Relaxed structures: MnCo2Al2Ga2

The Al and Ga atoms of MnCo2Al2Ga2 were arranged in different patterns on the sites that they share. All patterns used one cell of 14 atoms with 8 of these sites, and the atoms and the lattice relaxed.

MnCo2Al2Ga2 (P4mm), spin-polarized, relaxed in PBEsol (VASP):
{"group": "P4mm", "cell": {"a": 3.988, "c": 5.691}, "sites": [["Al", "2c", 0, 0.5, 0.2643], ["Co", "1a", 0, 0, 0.0014], ["Co", "1b", 0.5, 0.5, 0.5026], ["Ga", "2c", 0, 0.5, 0.7354], ["Mn", "1b", 0.5, 0.5, 0.9966]]}

MnCo2Al2Ga2 (P-4m2), spin-polarized, relaxed in PBEsol (VASP):
{"group": "P-4m2", "cell": {"a": 3.976, "c": 5.716}, "sites": [["Al", "2g", 0, 0.5, 0.2327], ["Co", "1a", 0, 0, 0], ["Co", "1c", 0.5, 0.5, 0.5], ["Ga", "2g", 0, 0.5, 0.7629], ["Mn", "1d", 0, 0, 0.5]]}
